Computed properties of Cu3Br2I (I4/mmm)

Cu3Br2I was derived from Ag3Br2I (I4/mmm; itself made from AgBr by substitution) by replacing Ag by Cu.

Method
We optimised the atoms and lattice with plane-wave PBEsol in VASP, keeping the symmetry. For comparison we relaxed it with the machine-learned potential MACE-MPA-0.

Computing times, on virtual CPUs of a shared server
Method | k-points | One run
PBEsol (VASP) | 11×11×11 | 3.4 min on 2 CPUs
MACE-MPA-0 | n/a | under 1 s on 1 CPU
One run is the wall time to compute the 6-atom cell from scratch, at fixed geometry with those k-points, plus any analysis of its bands, orbitals and charges, which differs between methods.

A machine-learned potential finds that this structure, once disturbed, distorts and gains at least 163 meV per atom. The density of states is a broadened average over interpolated bands, and can be 20% or more from the value at the Fermi level itself. The orbitals' densities at the program's own Fermi level add up to more than the PBEsol density of states. Two such values in three are over 10% too low, and some by half. The formation energy's elemental references include the Br2 molecule and the I2 molecule.

Structure
The crystal is tetragonal (I4/mmm). Its primitive cell in POSCAR format:
Cu3Br2I
1.0
0 -3.8286 0
-3.8286 0 0
1.9143 -1.9143 -8.02
Br Cu I
2 3 1
Direct
0.8284 0.1716 0.3432
0.1716 0.8284 0.6568
0.6696 0.3304 0.6608
0 0 0
0.3304 0.6696 0.3392
0.5 0.5 0

Properties
Property | Method and value
Formation energy (eV/atom) | PBEsol gives −0.150, MACE-MPA-0 gives −0.138
Volume per atom (Å³) | PBEsol gives 19.59, MACE-MPA-0 gives 21.32
Density of states at E_F (states/eV per atom) | PBEsol gives 0.18

It has no band gap in PBEsol, and the states at the Fermi level are mainly Cu d. The tight-binding model GFN1-xTB disagrees on the band gap, giving 1.31 eV.

Stability
At 0 K, MACE-MPA-0 finds it unstable, with imaginary vibration at the zone centre (down to 49i cm⁻¹).